Th2SnPbS6 (Pm)

Th2SnPbS6 was built from ThSnTe3 (P21/m) by replacing Te by S, then making a 1 + 1 superlattice of Sn and Pb (010) planes (on the ordered crystal's own axes).

HSE06: hybrid DFT (VASP), gave the structure
r2SCAN: meta-GGA DFT (VASP), relaxed for itself
MACE-MPA-0+D3(BJ): machine-learned potential, relaxed for itself

Computing times, on virtual CPUs of a shared Intel Xeon server
Method | k-points | One run
HSE06 (VASP) | 4×2×2 | 11 min on 16 CPUs
r2SCAN (VASP) | 6×4×3 | 9.1 min on 2 CPUs
TPSS (VASP) | 6×4×3 | 13 min on 1 CPU
TASK (VASP) | 6×4×3 | 8.3 min on 1 CPU
DD-r2SCANH (VASP) | 4×2×2 | 5 min on 16 CPUs
MACE-MPA-0+D3(BJ) | n/a | 1 s on 1 CPU
One run is the wall time to compute the 10-atom cell from scratch, at fixed geometry with those k-points, plus any analysis of its bands, orbitals and charges, which differs between methods. One run of DD-r2SCANH (VASP) leaves out the run for its permittivity. Semilocal runs correct the energies, forces and stresses of HSE06 (VASP) for a coarse k-mesh, and a single run's time leaves them out.

Spin-orbit coupling is left out of the properties listed below, though the crystal holds Pb and Th. The formation energy's elemental references include the S8 molecule. The HSE06 k-mesh is coarse, which can put its gap about 0.05 eV off.

Band gap (eV): HSE06 gives 1.71, r2SCAN gives 1.35
Formation energy (eV/atom): HSE06 gives −1.476, r2SCAN gives −1.570, MACE-MPA-0+D3(BJ) gives −1.494
Volume per atom (Å³): HSE06 gives 25.34, r2SCAN gives 25.58, MACE-MPA-0+D3(BJ) gives 24.40
Bulk modulus (GPa): MACE-MPA-0+D3(BJ) gives 62

In HSE06 the gap is direct; the valence edge is mainly S p. PBEsol in the program VASP disagrees on the band gap, giving 0.91 eV.

At 0 K, MACE-MPA-0+D3(BJ) finds no imaginary vibration in a supercell of 20 atoms.

data_Th2SnPbS6
_symmetry_space_group_name_H-M 'Pm'
_symmetry_Int_Tables_number 6
_cell_length_a 8.073
_cell_length_b 3.997
_cell_length_c 8.536
_cell_angle_alpha 90
_cell_angle_beta 113.09
_cell_angle_gamma 90
loop_
_atom_site_label
_atom_site_fract_x
_atom_site_fract_y
_atom_site_fract_z
Pb1 0.4485 0.5 0.7021
Sn1 0.5559 0 0.3077
S1 0.8375 0.5 0.383
S2 0.1592 0 0.6164
S3 0.8311 0.5 0.0086
S4 0.1665 0 0.9892
S5 0.3088 0.5 0.355
S6 0.6922 0 0.6391
Th1 0.9829 0.5 0.7561
Th2 0.0174 0 0.2429